Magnetic moments of LiSbCrO4 (P4322)

The starting structure is that of LiMnSbO4 (P4322), with Mn replaced by Cr.

VASP relaxed the atoms and the lattice in PBE+U, with PBE PAW potentials (Li_sv, O, Cr_pv, Sb), a 520 eV cutoff, Gaussian smearing of 0.05 eV, U = 3.7 eV on Cr d and 4×4×3 k-points along the computed cell's own vectors. r2SCAN was run once at that geometry, with no U, from the same starting spins. Its potential for Cr has the 3p shell in the core. The spins are collinear and spin–orbit coupling is left out, so no moment has an orbital part. An atom's moment is the part within a sphere round it, so the atoms' moments needn't add up to the cell's. In a test, such moments on V to Ni lay typically 0.2 to 0.4 μB from measured ordered moments. In a test, a search of spin orders like the one below ended with antiparallel spins for three in four known antiferromagnets, and with parallel ones for seven in eight ferromagnets.

Computing times, on virtual CPUs of a shared Intel Xeon server
Method | k-points | Work | Runs | Total CPU time
PBE+U (VASP) | 4×4×3 | 1 cell of 28 atoms, relaxed | 6 | 2.8 h
r2SCAN (VASP) | 4×4×3 | 1 cell of 28 atoms, fixed geometry | 1 | 54 min
A total includes any relaxation, mostly from another method's geometry, and further runs for band edges, spin states, other properties or references, whose cells and meshes can differ.

The PBE+U formation energy is against the pure elements, each relaxed by the same method but with no U on Cr. It includes the fitted corrections of Wang et al. (2021) that the Materials Project uses: −0.687 eV for each O and −1.999 eV for each Cr. In a test on known compounds, such values lay typically 0.05 eV per atom from measured enthalpies, and over 0.18 in one case of ten. It doesn't show whether the crystal is stable against other compounds.

Property | Method and value
Net spin moment of the 28-atom cell | PBE+U gives 0.00 μB, r2SCAN gives 0.00 μB
Formation energy | PBE+U gives −1.991 eV/atom
Volume | PBE+U gives 11.83 Å³ per atom

In PBE+U the state given has antiparallel spins that cancel, and a gap at the computed k-points. Its spins started with sizes of 4 μB on Cr. The crystal was first relaxed from a start with parallel spins, and two other patterns of signs were then tried at that geometry. The lower lay 12 meV per atom of Cr below the first state, so it was relaxed in its turn and is the one given. The first had parallel spins, with a net moment of 16.00 μB for this cell. An order that wasn't tried may lie lower. The relaxation kept the symmetry of the atoms and their starting spins. Any distortions of under 0.02 Å were then averaged out.

The crystal is tetragonal (P4322). Its 28-atom cell in POSCAR format:
LiSbCrO4
1.0
6.4929 0 0
0 6.4929 0
0 0 7.8598
Li O Cr Sb
4 16 4 4
Direct
0.7956 0 0.25
0.2044 0 0.75
0 0.2044 0.5
0 0.7956 0
0.734 0.0393 0.5244
0.266 0.0393 0.4756
0.9607 0.266 0.2256
0.0393 0.266 0.7744
0.9607 0.734 0.2744
0.0393 0.734 0.7256
0.734 0.9607 0.9756
0.266 0.9607 0.0244
0.5419 0.2727 0.2463
0.4581 0.2727 0.7537
0.7273 0.4581 0.5037
0.2727 0.4581 0.4963
0.7273 0.5419 0.9963
0.2727 0.5419 0.0037
0.4581 0.7273 0.7463
0.5419 0.7273 0.2537
0.253 0.253 0.125
0.747 0.747 0.625
0.747 0.253 0.875
0.253 0.747 0.375
0.5 0.2267 0.5
0.7733 0.5 0.25
0.2267 0.5 0.75
0.5 0.7733 0

Spin moments in μB, in the same order of atoms:
PBE+U: 0.00 0.00 0.00 0.00 −0.01 0.01 −0.01 0.01 0.01 −0.01 0.01 −0.01 −0.01 0.01 −0.01 0.01 0.01 −0.01 −0.01 0.01 3.71 3.71 −3.71 −3.71 0.00 0.00 0.00 0.00
r2SCAN: 0.00 0.00 0.00 0.00 −0.01 0.01 −0.01 0.01 0.01 −0.01 0.01 −0.01 0.00 0.00 0.00 0.00 0.00 0.00 0.00 0.00 3.66 3.66 −3.66 −3.66 0.00 0.00 0.00 0.00